Relaxed structures: Ga3BN3P

One point defect at a time was put into Ga3BN3P: P vacancy; B-on-P antisite; Ga vacancy (site 1 of 3). The perfect cell has 32 atoms. Its lattice was held, and the atoms relaxed.

Ga3BN3P (P3m1), relaxed in r2SCAN+D4:
{"group": "P3m1", "cell": {"a": 3.173, "c": 10.52}, "sites": [["B", "1b", "1/3", "2/3", 0.4691], ["Ga", "1b", "1/3", "2/3", 0.0095], ["Ga", "1c", "2/3", "1/3", 0.2554], ["Ga", "1c", "2/3", "1/3", 0.7622], ["N", "1b", "1/3", "2/3", 0.3181], ["N", "1b", "1/3", "2/3", 0.8255], ["N", "1c", "2/3", "1/3", 0.0714], ["P", "1c", "2/3", "1/3", 0.5388]]}

A neutral P vacancy in Ga3BN3P (P3m1), 32-atom cell, spin-polarized, relaxed in r2SCAN:
{"group": "P3m1", "cell": {"a": 6.368, "c": 10.554}, "sites": [["B", "1c", "2/3", "1/3", 0.5353], ["B", "3d", 0.1052, 0.2104, 0.547], ["Ga", "1b", "1/3", "2/3", 0.2459], ["Ga", "1b", "1/3", "2/3", 0.7242], ["Ga", "1c", "2/3", "1/3", 0.9928], ["Ga", "3d", 0.1693, 0.3387, 0.9883], ["Ga", "3d", 0.3318, 0.1659, 0.2327], ["Ga", "3d", 0.3367, 0.1684, 0.7504], ["N", "1b", "1/3", "2/3", 0.9155], ["N", "1c", "2/3", "1/3", 0.1744], ["N", "1c", "2/3", "1/3", 0.6834], ["N", "3d", 0.1605, 0.321, 0.68], ["N", "3d", 0.1674, 0.3348, 0.1716], ["N", "3d", 0.335, 0.1675, 0.9312], ["P", "3d", 0.3442, 0.1721, 0.4546]]}

A neutral P vacancy in Ga3BN3P (P3m1), 32-atom cell, spin-polarized, relaxed in PBEsol:
{"group": "P3m1", "cell": {"a": 6.358, "c": 10.551}, "sites": [["B", "1b", "1/3", "2/3", 0.5329], ["B", "3d", 0.3888, 0.1944, 0.5368], ["Ga", "1a", 0, 0, 0.2579], ["Ga", "1a", 0, 0, 0.7335], ["Ga", "1b", "1/3", "2/3", 0.9923], ["Ga", "3d", 0.002, 0.501, 0.7477], ["Ga", "3d", 0.3294, 0.1647, 0.9914], ["Ga", "3d", 0.5011, 0.0021, 0.2345], ["N", "1a", 0, 0, 0.9198], ["N", "1b", "1/3", "2/3", 0.175], ["N", "1b", "1/3", "2/3", 0.6816], ["N", "3d", 0.0005, 0.5002, 0.9297], ["N", "3d", 0.33, 0.165, 0.1746], ["N", "3d", 0.3392, 0.1696, 0.6764], ["P", "3d", 0.0059, 0.503, 0.4574]]}

A neutral P vacancy in Ga3BN3P (P3m1), 32-atom cell, spin-polarized, relaxed in r2SCAN+D4:
{"group": "P3m1", "cell": {"a": 6.347, "c": 10.52}, "sites": [["B", "1b", "1/3", "2/3", 0.5353], ["B", "3d", 0.4555, 0.2277, 0.5465], ["Ga", "1a", 0, 0, 0.2469], ["Ga", "1a", 0, 0, 0.7241], ["Ga", "1b", "1/3", "2/3", 0.9927], ["Ga", "3d", 0.0033, 0.5017, 0.7504], ["Ga", "3d", 0.3277, 0.1639, 0.9884], ["Ga", "3d", 0.5008, 0.0015, 0.2327], ["N", "1a", 0, 0, 0.9153], ["N", "1b", "1/3", "2/3", 0.1744], ["N", "1b", "1/3", "2/3", 0.6836], ["N", "3d", 0.0015, 0.5007, 0.9313], ["N", "3d", 0.3313, 0.1657, 0.1718], ["N", "3d", 0.3454, 0.1727, 0.68], ["P", "3d", 0.0113, 0.5056, 0.4543]]}

A neutral B-on-P antisite in Ga3BN3P (P3m1), 32-atom cell, spin-polarized, relaxed in r2SCAN:
{"group": "P3m1", "cell": {"a": 6.368, "c": 10.554}, "sites": [["B", "1b", "1/3", "2/3", 0.4586], ["B", "1c", "2/3", "1/3", 0.5318], ["B", "3d", 0.173, 0.3459, 0.5337], ["Ga", "1b", "1/3", "2/3", 0.2568], ["Ga", "1b", "1/3", "2/3", 0.7431], ["Ga", "1c", "2/3", "1/3", 0.99], ["Ga", "3d", 0.1677, 0.3354, 0.9924], ["Ga", "3d", 0.3322, 0.1661, 0.2348], ["Ga", "3d", 0.3338, 0.1669, 0.7451], ["N", "1b", "1/3", "2/3", 0.9262], ["N", "1c", "2/3", "1/3", 0.1731], ["N", "1c", "2/3", "1/3", 0.6808], ["N", "3d", 0.1667, 0.3333, 0.6791], ["N", "3d", 0.168, 0.336, 0.1749], ["N", "3d", 0.3327, 0.1664, 0.9277], ["P", "3d", 0.3362, 0.1681, 0.4588]]}

A neutral B-on-P antisite in Ga3BN3P (P3m1), 32-atom cell, spin-polarized, relaxed in PBEsol:
{"group": "P3m1", "cell": {"a": 6.358, "c": 10.551}, "sites": [["B", "1b", "1/3", "2/3", 0.4598], ["B", "1c", "2/3", "1/3", 0.5318], ["B", "3d", 0.1741, 0.3482, 0.533], ["Ga", "1b", "1/3", "2/3", 0.2582], ["Ga", "1b", "1/3", "2/3", 0.7434], ["Ga", "1c", "2/3", "1/3", 0.99], ["Ga", "3d", 0.1677, 0.3354, 0.9927], ["Ga", "3d", 0.3322, 0.1661, 0.2351], ["Ga", "3d", 0.3335, 0.1668, 0.7449], ["N", "1b", "1/3", "2/3", 0.9263], ["N", "1c", "2/3", "1/3", 0.1732], ["N", "1c", "2/3", "1/3", 0.68], ["N", "3d", 0.1668, 0.3336, 0.6783], ["N", "3d", 0.1683, 0.3366, 0.1753], ["N", "3d", 0.3326, 0.1663, 0.9276], ["P", "3d", 0.3358, 0.1679, 0.4588]]}

A neutral B-on-P antisite in Ga3BN3P (P3m1), 32-atom cell, spin-polarized, relaxed in r2SCAN+D4:
{"group": "P3m1", "cell": {"a": 6.347, "c": 10.52}, "sites": [["B", "1b", "1/3", "2/3", 0.458], ["B", "1c", "2/3", "1/3", 0.5318], ["B", "3d", 0.1727, 0.3454, 0.5334], ["Ga", "1b", "1/3", "2/3", 0.2567], ["Ga", "1b", "1/3", "2/3", 0.7433], ["Ga", "1c", "2/3", "1/3", 0.9901], ["Ga", "3d", 0.1677, 0.3354, 0.9924], ["Ga", "3d", 0.3322, 0.1661, 0.2349], ["Ga", "3d", 0.3338, 0.1669, 0.7452], ["N", "1b", "1/3", "2/3", 0.9263], ["N", "1c", "2/3", "1/3", 0.1732], ["N", "1c", "2/3", "1/3", 0.681], ["N", "3d", 0.1666, 0.3333, 0.6792], ["N", "3d", 0.1681, 0.3361, 0.175], ["N", "3d", 0.3327, 0.1664, 0.9279], ["P", "3d", 0.3363, 0.1681, 0.4587]]}

A neutral Ga vacancy (site 1 of 3) in Ga3BN3P (P3m1), 32-atom cell, spin-polarized, relaxed in r2SCAN:
{"group": "P3m1", "cell": {"a": 6.368, "c": 10.554}, "sites": [["B", "1b", "1/3", "2/3", 0.5347], ["B", "3d", 0.3274, 0.1637, 0.5353], ["Ga", "1a", 0, 0, 0.7457], ["Ga", "1b", "1/3", "2/3", 0.9908], ["Ga", "3d", 0.0004, 0.5002, 0.7462], ["Ga", "3d", 0.0037, 0.5019, 0.2386], ["Ga", "3d", 0.334, 0.167, 0.9916], ["N", "1a", 0, 0, 0.9294], ["N", "1b", "1/3", "2/3", 0.1747], ["N", "1b", "1/3", "2/3", 0.6811], ["N", "3d", 0.0015, 0.5007, 0.927], ["N", "3d", 0.3333, 0.1666, 0.6818], ["N", "3d", 0.3664, 0.1832, 0.1706], ["P", "1a", 0, 0, 0.4493], ["P", "3d", 0.5001, 0.0001, 0.4608]]}

A neutral Ga vacancy (site 1 of 3) in Ga3BN3P (P3m1), 32-atom cell, spin-polarized, relaxed in PBEsol:
{"group": "P3m1", "cell": {"a": 6.358, "c": 10.551}, "sites": [["B", "1b", "1/3", "2/3", 0.5346], ["B", "3d", 0.3287, 0.1643, 0.5345], ["Ga", "1a", 0, 0, 0.7458], ["Ga", "1b", "1/3", "2/3", 0.991], ["Ga", "3d", 0.0002, 0.5001, 0.7464], ["Ga", "3d", 0.003, 0.5015, 0.2382], ["Ga", "3d", 0.3335, 0.1667, 0.9929], ["N", "1a", 0, 0, 0.929], ["N", "1b", "1/3", "2/3", 0.1748], ["N", "1b", "1/3", "2/3", 0.6806], ["N", "3d", 0.0011, 0.5005, 0.9272], ["N", "3d", 0.3332, 0.1666, 0.6807], ["N", "3d", 0.3622, 0.1811, 0.1719], ["P", "1a", 0, 0, 0.4496], ["P", "3d", 0.5, 0.0001, 0.4604]]}

A neutral Ga vacancy (site 1 of 3) in Ga3BN3P (P3m1), 32-atom cell, spin-polarized, relaxed in r2SCAN+D4:
{"group": "P3m1", "cell": {"a": 6.347, "c": 10.52}, "sites": [["B", "1b", "1/3", "2/3", 0.5347], ["B", "3d", 0.3274, 0.1637, 0.5349], ["Ga", "1a", 0, 0, 0.7456], ["Ga", "1b", "1/3", "2/3", 0.9908], ["Ga", "3d", 0.0003, 0.5001, 0.7462], ["Ga", "3d", 0.0039, 0.5019, 0.2388], ["Ga", "3d", 0.3337, 0.1669, 0.9918], ["N", "1a", 0, 0, 0.9293], ["N", "1b", "1/3", "2/3", 0.1747], ["N", "1b", "1/3", "2/3", 0.6813], ["N", "3d", 0.0013, 0.5007, 0.9271], ["N", "3d", 0.3332, 0.1666, 0.6817], ["N", "3d", 0.3651, 0.1826, 0.171], ["P", "1a", 0, 0, 0.4485], ["P", "3d", 0.5001, 0.0001, 0.4607]]}
